Relaxed structures: V2InC

Biaxial strain was applied to V2InC in the (0001) plane. Positive strain is tensile. Indices refer to the conventional cell of the ordered crystal (P63/mmc). The atoms and the rest of the lattice relaxed, so that the only stress is the imposed one.

V2InC (P63/mmc), -3% biaxial strain in the (0001) plane, relaxed in r2SCAN (VASP):
{"group": "P6_3/mmc", "cell": {"a": 2.919, "c": 13.818}, "sites": [["C", "2a", 0, 0, 0], ["In", "2d", "1/3", "2/3", 0.75], ["V", "4f", "1/3", "2/3", 0.0791]]}

V2InC (P63/mmc), -3% biaxial strain in the (0001) plane, relaxed in PBEsol (Quantum ESPRESSO):
{"group": "P6_3/mmc", "cell": {"a": 2.895, "c": 13.708}, "sites": [["C", "2a", 0, 0, 0], ["In", "2d", "1/3", "2/3", 0.75], ["V", "4f", "1/3", "2/3", 0.0791]]}

V2InC (P63/mmc), -1.5% biaxial strain in the (0001) plane, relaxed in r2SCAN (VASP):
{"group": "P6_3/mmc", "cell": {"a": 2.964, "c": 13.674}, "sites": [["C", "2a", 0, 0, 0], ["In", "2d", "1/3", "2/3", 0.75], ["V", "4f", "1/3", "2/3", 0.0784]]}

V2InC (P63/mmc), -1.5% biaxial strain in the (0001) plane, relaxed in PBEsol (Quantum ESPRESSO):
{"group": "P6_3/mmc", "cell": {"a": 2.94, "c": 13.565}, "sites": [["C", "2a", 0, 0, 0], ["In", "2d", "1/3", "2/3", 0.75], ["V", "4f", "1/3", "2/3", 0.0785]]}

V2InC (P63/mmc), +1.5% biaxial strain in the (0001) plane, relaxed in r2SCAN (VASP):
{"group": "P6_3/mmc", "cell": {"a": 3.054, "c": 13.374}, "sites": [["C", "2a", 0, 0, 0], ["In", "2d", "1/3", "2/3", 0.75], ["V", "4f", "1/3", "2/3", 0.0769]]}

V2InC (P63/mmc), +1.5% biaxial strain in the (0001) plane, relaxed in PBEsol (Quantum ESPRESSO):
{"group": "P6_3/mmc", "cell": {"a": 3.029, "c": 13.286}, "sites": [["C", "2a", 0, 0, 0], ["In", "2d", "1/3", "2/3", 0.75], ["V", "4f", "1/3", "2/3", 0.0774]]}

V2InC (P63/mmc), +3% biaxial strain in the (0001) plane, relaxed in r2SCAN (VASP):
{"group": "P6_3/mmc", "cell": {"a": 3.099, "c": 13.185}, "sites": [["C", "2a", 0, 0, 0], ["In", "2d", "1/3", "2/3", 0.75], ["V", "4f", "1/3", "2/3", 0.0753]]}

V2InC (P63/mmc), +3% biaxial strain in the (0001) plane, relaxed in PBEsol (Quantum ESPRESSO):
{"group": "P6_3/mmc", "cell": {"a": 3.074, "c": 13.098}, "sites": [["C", "2a", 0, 0, 0], ["In", "2d", "1/3", "2/3", 0.75], ["V", "4f", "1/3", "2/3", 0.0761]]}

V2InC (P63/mmc), +3% biaxial strain in the (0001) plane, other dimensions held, relaxed in r2SCAN (VASP):
{"group": "P6_3/mmc", "cell": {"a": 3.099, "c": 13.538}, "sites": [["C", "2a", 0, 0, 0], ["In", "2d", "1/3", "2/3", 0.75], ["V", "4f", "1/3", "2/3", 0.0745]]}

V2InC (P63/mmc), +3% biaxial strain in the (0001) plane, other dimensions held, relaxed in PBEsol (Quantum ESPRESSO):
{"group": "P6_3/mmc", "cell": {"a": 3.074, "c": 13.428}, "sites": [["C", "2a", 0, 0, 0], ["In", "2d", "1/3", "2/3", 0.75], ["V", "4f", "1/3", "2/3", 0.0755]]}
